Relaxed structures: HfTi2

Films of HfTi2 with (110) faces were cut to different thicknesses. Each has the bulk's composition, and bare surfaces. Indices refer to the conventional cell of the ordered crystal (C2/m). On the hexagonal axes of the simpler crystal in which Ti and Hf aren't told apart, (110) is of the type {21-31}. The in-plane lattice was held at the bulk's, and all atoms relaxed.

HfTi2 (C2/m), relaxed in LDA (VASP):
{"group": "C2/m", "cell": {"a": 10.681, "b": 2.978, "c": 6.882, "beta": 104.1}, "sites": [["Hf", "4i", 0.1396, 0, 0.0394], ["Ti", "4i", 0.0268, 0.5, 0.3168], ["Ti", "4i", 0.1904, 0, 0.6263]]}

The (110) surface of HfTi2 (C2/m), 5.7 Å film, relaxed in LDA (VASP):
12
Lattice="6.8822 -0.0029 0 -1.2992 5.3897 0 0 0 17.9296" pbc="T T F"
Hf 0.333 1.686 6.728
Ti 3.503 1.717 6.79
Ti 0.596 4.929 7.64
Ti 3.795 5.092 7.655
Hf 5.41 2.95 8.483
Ti 2.032 2.859 8.635
Ti 3.552 0.882 9.295
Hf 0.174 0.791 9.447
Ti 0.489 4.039 10.275
Ti 3.688 4.202 10.29
Ti 2.081 2.024 11.14
Hf 5.25 2.055 11.201

The (110) surface of HfTi2 (C2/m), 8.6 Å film, relaxed in LDA (VASP):
18
Lattice="6.8822 -0.0029 0 -1.2992 5.3897 0 0 0 20.7941" pbc="T T F"
Hf 0.161 1.519 6.602
Ti 3.785 1.716 6.877
Ti 3.642 4.796 7.53
Ti 0.849 5.163 7.729
Ti 1.812 2.603 8.489
Hf 5.705 3.15 8.506
Hf -0.081 0.603 9.344
Ti 3.79 1.006 9.518
Ti 3.52 3.961 10.286
Ti 0.765 4.348 10.508
Ti 1.794 1.912 11.276
Hf 5.665 2.316 11.45
Ti 3.772 0.316 12.305
Hf 5.462 5.156 12.288
Ti 3.436 3.145 13.065
Ti 0.643 3.513 13.264
Ti 1.799 1.202 13.917
Hf 5.423 1.4 14.192

The (110) surface of HfTi2 (C2/m), 11.5 Å film, relaxed in LDA (VASP):
24
Lattice="6.8822 -0.0029 0 -1.2992 5.3897 0 0 0 23.6586" pbc="T T F"
Hf 0.135 1.468 6.606
Ti 3.804 1.693 6.899
Ti 3.633 4.755 7.536
Ti 0.878 5.173 7.747
Ti 1.788 2.556 8.496
Hf 5.723 3.147 8.504
Hf -0.098 0.58 9.345
Ti 3.805 1.023 9.566
Ti 3.497 3.909 10.268
Ti 0.796 4.406 10.482
Ti 1.772 1.888 11.325
Hf 5.689 2.353 11.407
Ti 3.812 0.208 12.333
Hf 5.479 5.13 12.251
Ti 3.489 3.079 13.176
Ti 0.789 3.576 13.39
Ti 1.779 1.073 14.093
Hf 5.682 1.516 14.313
Hf 5.445 4.336 15.154
Ti 2.497 4.929 15.162
Ti 3.407 2.312 15.912
Ti 0.653 2.731 16.122
Ti 1.781 0.403 16.759
Hf 5.449 0.627 17.053
